Relaxed structures: Sc2InAlO6

One point defect at a time was put into Sc2InAlO6: O vacancy (site 1 of 2); Sc vacancy (site 2 of 2); O interstitial. The perfect cell has 40 atoms. Its lattice was held, and the atoms relaxed.

A neutral O vacancy (site 1 of 2) in Sc2InAlO6 (R3), 40-atom cell, relaxed in PBE (VASP):
39
Lattice="-5.2676 3.0413 -4.7239 0 6.0825 4.7239 5.2676 3.0413 -4.7239" pbc="T T T"
In -0.011 6.088 -7.595
O 1.565 6.091 -5.838
O -0.787 7.385 -5.82
O -0.755 4.77 -5.701
Sc -2.725 4.502 -5.087
Sc 2.691 4.504 -5.076
Sc -0.013 9.162 -5.012
Al 0.157 6.103 -4.629
O 3.247 3.071 -3.563
O -2.019 3.169 -3.551
O -4.247 4.798 -3.554
O 1.009 4.785 -3.57
O 3.594 5.875 -3.584
O 0.604 7.589 -3.553
O -1.607 9.351 -3.526
O 0.981 10.419 -3.522
In -2.452 7.297 -3.17
In -0.019 3.044 -2.817
In 2.625 7.648 -2.793
Sc -2.699 4.567 -1.958
Sc 2.632 4.586 -2.045
Sc -0.079 9.138 -1.986
O -0.673 1.684 -1.077
O 1.539 3.147 -1.069
O -0.845 4.382 -1.123
O 1.942 6.231 -1.055
O 4.159 7.696 -1.064
O 1.768 8.887 -1.07
O -3.355 6.183 -0.965
O -1.089 7.706 -1.002
O -3.496 8.88 -1.011
Sc -0.006 6.101 -0.312
Al -0.018 3.076 0.206
Al -2.639 7.602 0.173
Al 2.624 7.583 0.226
O 0.593 4.604 1.149
O -1.612 6.33 1.191
O 0.995 7.387 1.184
Sc 0.072 6.028 2.658

A neutral Sc vacancy (site 2 of 2) in Sc2InAlO6 (R3), 40-atom cell, spin-polarized, relaxed in PBE (VASP):
{"group": "R3", "cell": {"a": 10.535, "c": 14.172}, "sites": [["Al", "3a", 0, 0, 0.3499], ["Al", "9b", 0.1678, 0.3358, 0.6838], ["In", "3a", 0, 0, 0.1369], ["In", "9b", 0.1686, 0.3427, 0.4678], ["O", "9b", 0.0034, 0.6909, 0.0842], ["O", "9b", 0.0049, 0.1883, 0.0772], ["O", "9b", 0.0058, 0.3539, 0.2532], ["O", "9b", 0.0106, 0.8606, 0.2575], ["O", "9b", 0.0177, 0.8233, 0.5917], ["O", "9b", 0.0257, 0.1745, 0.7434], ["O", "9b", 0.1517, 0.696, 0.591], ["O", "9b", 0.1691, 0.0232, 0.4154], ["Sc", "3a", 0, 0, 0.6661], ["Sc", "9b", 0.1654, 0.8301, 0.1887], ["Sc", "9b", 0.1662, 0.339, 0.9764]]}

A neutral O interstitial in Sc2InAlO6 (R3), 40-atom cell, relaxed in PBE (VASP):
41
Lattice="-5.2676 3.0413 -4.7239 0 6.0825 4.7239 5.2676 3.0413 -4.7239" pbc="T T T"
In -0.054 6.09 -7.58
O 1.518 6.172 -5.86
O -0.82 7.385 -5.873
O -0.659 4.741 -5.742
Sc 0.036 9.128 -5.168
Sc -2.624 4.563 -5.131
Sc 2.616 4.653 -5.065
Al -0.007 6.103 -4.534
O -1.5 8.729 -3.737
O -2.034 3.07 -3.601
O 3.197 3.244 -3.605
O -4.254 4.787 -3.603
O -1.663 5.815 -3.598
O 3.619 5.912 -3.583
O 0.696 7.626 -3.634
O 0.935 10.419 -3.622
O 1.024 4.843 -3.55
O -1.824 10.054 -3.195
In -0.012 3.121 -2.842
In 2.637 7.641 -2.844
In -2.788 7.412 -2.744
Sc -2.631 4.494 -2.101
Sc -0.06 9.143 -2.101
Sc 2.612 4.636 -2.032
O -0.721 1.725 -1.102
O 1.543 3.145 -1.096
O -0.833 4.358 -1.116
O -3.309 6.167 -1.067
O 1.905 6.324 -1.06
O -1.14 7.697 -1.101
O 4.137 7.719 -1.068
O -3.517 8.865 -1.102
O 1.764 8.996 -1.139
Sc -0.038 6.127 -0.356
Al 2.502 7.81 0.121
Al -0.013 3.061 0.171
Al -2.648 7.623 0.211
O 0.561 4.61 1.146
O -1.629 6.329 1.149
O 0.881 7.467 1.092
Sc -0.042 6.143 2.668
